Na3Pb2 (C2/m)

The starting structure is that of Na (Im-3m), with 2/5 of the Na replaced by Pb in one ordered arrangement.

How was it computed?
We optimised the atoms and lattice with plane-wave LDA in VASP, keeping the symmetry. For comparison we relaxed it with the machine-learned potential PET-OMat-S.

Computing times, on virtual CPUs of a shared server
Method | k-points | One run
LDA (VASP) | 7×7×12 | 2.7 min on 2 CPUs
PET-OMat-S | n/a | under 1 s on 1 CPU
One run is the wall time to compute the 5-atom cell from scratch, at fixed geometry with those k-points, plus any analysis of its bands, orbitals and charges, which differs between methods.

The relaxed crystal lies within 0.1 Å of the higher symmetry Cmmm. In a test of crystals so near a higher symmetry, about one in twenty had stopped over 1 meV per atom short of its minimum. The density of states is a broadened average over interpolated bands, and can be 20% or more from the value at the Fermi level itself.

What does the calculation predict?
Property | LDA | PET-OMat-S
Formation energy (eV/atom) | −0.151 | −0.145
Volume per atom (Å³) | 28.57 | 31.58
Bulk modulus (GPa) | n/a | 17
Density of states at E_F (states/eV per atom) | 0.29 | n/a
Highest phonon at Γ (cm⁻¹) | 166 | 148

It has no band gap in LDA. With 10×10×16 k-points in place of 7×7×12, LDA gives a density of states at E_F of 0.34 states/eV per atom.

What is known of its stability?
At 0 K, LDA finds no imaginary vibration at the zone centre.

Where are the atoms?
The crystal is monoclinic (C2/m). Its primitive cell in POSCAR format:
Na3Pb2
1.0
8.2935 -2.645 -1.2489
8.2935 2.645 -1.2489
-0.9984 0 3.4058
Na Pb
3 2
Direct
0 0 0
0.6379 0.6379 0.2772
0.3621 0.3621 0.7228
0.8163 0.8163 0.1324
0.1837 0.1837 0.8676